Relaxed structures: WTiO4

Films of WTiO4 with (100) faces were cut to different thicknesses. Each has the bulk's composition, and bare surfaces. Indices refer to the conventional cell of the ordered crystal (Imm2). The in-plane lattice was held at the bulk's, and all atoms relaxed.

The (100) surface of WTiO4 (Imm2), 4.0 Å film, relaxed in PBEsol:
12
Lattice="7.356 0 0 0 6.5464 0 0 0 14.9989" pbc="T T F"
O 6.652 4.91 6.239
O 4.443 1.637 6.255
O 1.808 3.29 6.496
O 1.808 6.529 6.496
Ti 2.621 1.637 6.882
W 1.058 4.91 6.897
W 4.736 1.637 8.102
Ti 6.299 4.91 8.117
O 5.486 0.017 8.503
O 5.486 3.256 8.503
O 0.765 4.91 8.744
O 2.974 1.637 8.759

The (100) surface of WTiO4 (Imm2), 6.0 Å film, relaxed in PBEsol:
18
Lattice="7.356 0 0 0 6.5464 0 0 0 16.9977" pbc="T T F"
O 1.925 3.333 5.863
O 1.925 6.487 5.863
O 4.287 1.637 6.472
Ti 2.527 1.637 6.57
W 1.489 4.91 6.683
O 7.014 4.91 7.017
O 2.227 1.637 8.499
W 4.22 1.637 8.499
O 4.987 3.33 8.499
O 1.847 4.91 8.499
Ti 5.924 4.91 8.499
O 4.987 6.49 8.499
O 7.014 4.91 9.981
W 1.489 4.91 10.314
Ti 2.527 1.637 10.428
O 4.287 1.637 10.526
O 1.925 3.333 11.134
O 1.925 6.487 11.134

The (100) surface of WTiO4 (Imm2), 8.0 Å film, relaxed in PBEsol:
24
Lattice="7.356 0 0 0 6.5464 0 0 0 18.9966" pbc="T T F"
O 1.856 3.337 6.055
O 1.856 6.483 6.055
Ti 2.616 1.637 6.535
O 4.374 1.637 6.531
O 6.641 4.91 6.477
W 1.059 4.91 6.597
O 2.574 1.637 8.357
O 1.108 4.91 8.421
W 4.582 1.637 8.529
O 5.526 0.044 8.557
O 5.526 3.229 8.557
Ti 6.418 4.91 8.609
Ti 2.74 1.637 10.388
O 1.848 3.318 10.44
O 1.848 6.502 10.44
W 0.904 4.91 10.467
O 4.786 1.637 10.576
O 6.252 4.91 10.64
W 4.737 1.637 12.399
O 2.963 1.637 12.52
O 0.696 4.91 12.465
Ti 6.294 4.91 12.461
O 5.534 0.064 12.942
O 5.534 3.209 12.942
